Relaxed structures: SbSeCl

In SbSeCl, every Cl atom was replaced by Br or I. Each began in the structure of SbSeCl, and the atoms and the lattice relaxed within its symmetry.

SbSeCl (P63mc), relaxed in HSE06+D3 (VASP):
{"group": "P6_3mc", "cell": {"a": 3.973, "c": 12.545}, "sites": [["Cl", "2a", 0, 0, 0.1353], ["Sb", "2b", "1/3", "2/3", 0.9991], ["Se", "2b", "1/3", "2/3", 0.3774]]}

SbSeCl (P63mc), relaxed in rev-vdW-DF2 (VASP):
{"group": "P6_3mc", "cell": {"a": 3.994, "c": 12.193}, "sites": [["Cl", "2a", 0, 0, 0.1427], ["Sb", "2b", "1/3", "2/3", 0.9989], ["Se", "2b", "1/3", "2/3", 0.3702]]}

SbSeCl (P63mc), relaxed in LDA (Quantum ESPRESSO):
{"group": "P6_3mc", "cell": {"a": 3.929, "c": 11.732}, "sites": [["Cl", "2a", 0, 0, 0.1457], ["Sb", "2b", "1/3", "2/3", 0.999], ["Se", "2b", "1/3", "2/3", 0.3671]]}

SbSeCl (P63mc), relaxed in r2SCAN+D4 (VASP):
{"group": "P6_3mc", "cell": {"a": 3.982, "c": 12.342}, "sites": [["Cl", "2a", 0, 0, 0.1392], ["Sb", "2b", "1/3", "2/3", 0.9988], ["Se", "2b", "1/3", "2/3", 0.3738]]}

SbSeBr (P63mc), relaxed in HSE06+D3 (VASP):
{"group": "P6_3mc", "cell": {"a": 4.011, "c": 13.041}, "sites": [["Br", "2a", 0, 0, 0.139], ["Sb", "2b", "1/3", "2/3", 0.9942], ["Se", "2b", "1/3", "2/3", 0.3786]]}

SbSeBr (P63mc), relaxed in rev-vdW-DF2 (VASP):
{"group": "P6_3mc", "cell": {"a": 4.032, "c": 12.714}, "sites": [["Br", "2a", 0, 0, 0.146], ["Sb", "2b", "1/3", "2/3", 0.9939], ["Se", "2b", "1/3", "2/3", 0.3719]]}

SbSeBr (P63mc), relaxed in LDA (Quantum ESPRESSO):
{"group": "P6_3mc", "cell": {"a": 3.964, "c": 12.251}, "sites": [["Br", "2a", 0, 0, 0.1491], ["Sb", "2b", "1/3", "2/3", 0.9939], ["Se", "2b", "1/3", "2/3", 0.3688]]}

SbSeBr (P63mc), relaxed in r2SCAN+D4 (VASP):
{"group": "P6_3mc", "cell": {"a": 4.02, "c": 12.907}, "sites": [["Br", "2a", 0, 0, 0.1421], ["Sb", "2b", "1/3", "2/3", 0.9939], ["Se", "2b", "1/3", "2/3", 0.3758]]}

SbSeI (P63mc), relaxed in HSE06+D3 (VASP):
{"group": "P6_3mc", "cell": {"a": 4.098, "c": 13.662}, "sites": [["I", "2a", 0, 0, 0.1413], ["Sb", "2b", "1/3", "2/3", 0.9885], ["Se", "2b", "1/3", "2/3", 0.382]]}

SbSeI (P63mc), relaxed in rev-vdW-DF2 (VASP):
{"group": "P6_3mc", "cell": {"a": 4.124, "c": 13.346}, "sites": [["I", "2a", 0, 0, 0.1478], ["Sb", "2b", "1/3", "2/3", 0.9883], ["Se", "2b", "1/3", "2/3", 0.3757]]}

SbSeI (P63mc), relaxed in r2SCAN+D3(BJ) (VASP):
{"group": "P6_3mc", "cell": {"a": 4.109, "c": 13.494}, "sites": [["I", "2a", 0, 0, 0.1445], ["Sb", "2b", "1/3", "2/3", 0.9882], ["Se", "2b", "1/3", "2/3", 0.3791]]}

SbSeI (P63mc), relaxed in LDA (Quantum ESPRESSO):
{"group": "P6_3mc", "cell": {"a": 4.05, "c": 12.88}, "sites": [["I", "2a", 0, 0, 0.1507], ["Sb", "2b", "1/3", "2/3", 0.9882], ["Se", "2b", "1/3", "2/3", 0.3729]]}

SbSeI (P63mc), relaxed in r2SCAN+D4 (VASP):
{"group": "P6_3mc", "cell": {"a": 4.116, "c": 13.578}, "sites": [["I", "2a", 0, 0, 0.1436], ["Sb", "2b", "1/3", "2/3", 0.9882], ["Se", "2b", "1/3", "2/3", 0.38]]}

SbSeBr (P63mc), held on the lattice of SbSeCl, relaxed in HSE06+D3 (VASP):
{"group": "P6_3mc", "cell": {"a": 3.974, "c": 12.548}, "sites": [["Br", "2a", 0, 0, 0.1448], ["Sb", "2b", "1/3", "2/3", 0.9939], ["Se", "2b", "1/3", "2/3", 0.3731]]}

SbSeBr (P63mc), held on the lattice of SbSeCl, relaxed in rev-vdW-DF2 (VASP):
{"group": "P6_3mc", "cell": {"a": 3.994, "c": 12.193}, "sites": [["Br", "2a", 0, 0, 0.1518], ["Sb", "2b", "1/3", "2/3", 0.9936], ["Se", "2b", "1/3", "2/3", 0.3664]]}

SbSeBr (P63mc), held on the lattice of SbSeCl, relaxed in r2SCAN+D3(BJ) (VASP):
{"group": "P6_3mc", "cell": {"a": 3.976, "c": 12.256}, "sites": [["Br", "2a", 0, 0, 0.1492], ["Sb", "2b", "1/3", "2/3", 0.9935], ["Se", "2b", "1/3", "2/3", 0.3691]]}

SbSeBr (P63mc), held on the lattice of SbSeCl, relaxed in LDA (Quantum ESPRESSO):
{"group": "P6_3mc", "cell": {"a": 3.929, "c": 11.736}, "sites": [["Br", "2a", 0, 0, 0.155], ["Sb", "2b", "1/3", "2/3", 0.9936], ["Se", "2b", "1/3", "2/3", 0.3633]]}

SbSeBr (P63mc), held on the lattice of SbSeCl, relaxed in r2SCAN+D4 (VASP):
{"group": "P6_3mc", "cell": {"a": 3.982, "c": 12.343}, "sites": [["Br", "2a", 0, 0, 0.1483], ["Sb", "2b", "1/3", "2/3", 0.9936], ["Se", "2b", "1/3", "2/3", 0.3699]]}
